Computed properties of HfZr2Se2Te4 (Cm)

The starting structure is that of ZrTe2 (P-3m1), with 1/3 of the Te replaced by Se and 1/3 of the Zr replaced by Hf in one ordered arrangement.

We optimised the atoms and lattice with plane-wave r2SCAN+D3(BJ) in VASP, keeping the symmetry. For comparison we relaxed it with rev-vdW-DF2 (VASP) and optPBE-vdW (VASP).

Computing times, on virtual CPUs of a shared Intel Xeon server
Method | k-points | One run
r2SCAN+D3(BJ) (VASP) | 8×5×8 | not given
r2SCAN+D3(BJ) (GPAW) | 8×5×8 | 12 min on 8 CPUs
rev-vdW-DF2 (VASP) | 8×5×8 | not given
optPBE-vdW (VASP) | 8×5×8 | not given
LAK (VASP) | 8×5×8 | not given
HSE06+D3(BJ) (VASP) | 8×6×8 | not given
One run is the wall time to compute the 9-atom cell from scratch, at fixed geometry with those k-points, plus any analysis of its bands, orbitals and charges, which differs between methods. HSE06+D3(BJ) (VASP) takes its exact exchange from every second k-point along each axis.

optPBE-vdW is a nonlocal van der Waals functional whose exchange was fitted to molecular dimers. The density of states is a broadened average over interpolated bands, and can be 20% or more from the value at the Fermi level itself. The k-mesh alone can make changes of about 3% in the density of states, so its trend here is hardly resolved.

The crystal is monoclinic (Cm). Its primitive cell in extended XYZ format, in Å:
9
Lattice="0 3.9163 0 0.0239 0 6.6084 10.1622 -1.9582 0.0364" pbc="T T T"
Se 5.607 1.958 1.607
Se 2.254 0 1.553
Zr 6.721 0 0.129
Zr 3.396 1.958 0.113
Te 9.055 0 1.838
Te 7.938 1.958 4.948
Te 4.538 0 4.861
Te 1.161 1.958 4.868
Hf 0.052 0 0.054

Method | Formation energy (eV/atom) | Volume per atom (Å³) | Density of states within 0.4 eV of E_F (states/eV per atom)
r2SCAN+D3(BJ) | −1.205 | 29.22 | 0.20
rev-vdW-DF2 | −1.025 | 28.46 | 0.30
optPBE-vdW | −1.046 | 30.41 | 0.28

It has no band gap in r2SCAN+D3(BJ), and the states at the Fermi level are mainly Zr d and Te p.